Relaxed structures: Hf2Sn2PtSe10

The amount of Cl in Hf2Sn2PtSe10 was varied, by putting it in place of one Se atom (site 3 of 10) in cells of 45 and 15 atoms. In each cell the atoms and the lattice relaxed.

Cl substituting for Se (site 3 of 10) in Hf2Sn2PtSe10 (P3m1), 3.33% Cl, relaxed in rev-vdW-DF2 (VASP):
{"group": "P31m", "cell": {"a": 6.561, "c": 29.972}, "sites": [["Cl", "1a", 0, 0, 0.6436], ["Hf", "3c", 0, 0.6667, 0.7969], ["Hf", "3c", 0, 0.6667, 0.2098], ["Pt", "3c", 0, 0.6667, 0.3998], ["Se", "1a", 0, 0, 0.0574], ["Se", "1a", 0, 0, 0.2621], ["Se", "1a", 0, 0, 0.4424], ["Se", "1a", 0, 0, 0.8489], ["Se", "2b", "1/3", "2/3", 0.0574], ["Se", "2b", "1/3", "2/3", 0.2621], ["Se", "2b", "1/3", "2/3", 0.4429], ["Se", "2b", "1/3", "2/3", 0.6463], ["Se", "2b", "1/3", "2/3", 0.8488], ["Se", "3c", 0, 0.3221, 0.5359], ["Se", "3c", 0, 0.333, 0.3568], ["Se", "3c", 0, 0.3333, 0.9491], ["Se", "3c", 0, 0.3334, 0.1579], ["Se", "3c", 0, 0.3335, 0.7448], ["Sn", "3c", 0, 0.6516, 0.5892], ["Sn", "3c", 0, 0.6667, 0.0032]]}

Cl substituting for Se (site 3 of 10) in Hf2Sn2PtSe10 (P3m1), 10% Cl, relaxed in rev-vdW-DF2 (VASP) (doubtful):
15
Lattice="3.7927 0 0 -1.8964 3.2846 0 0 0 29.9201" pbc="T T T"
Se 0 2.19 1.508
Se 1.896 1.095 4.498
Hf 0 0 6.061
Se 0 2.19 7.609
Cl 1.896 1.095 10.553
Sn 0 0 12.392
Se 0 2.19 14.013
Se 1.896 1.095 16.662
Pt 0 0 17.953
Se 0 2.19 19.234
Se 1.896 1.095 22.067
Hf 0 0 23.631
Se 0 2.19 25.183
Se 1.896 1.095 28.185
Sn 0 0 29.81
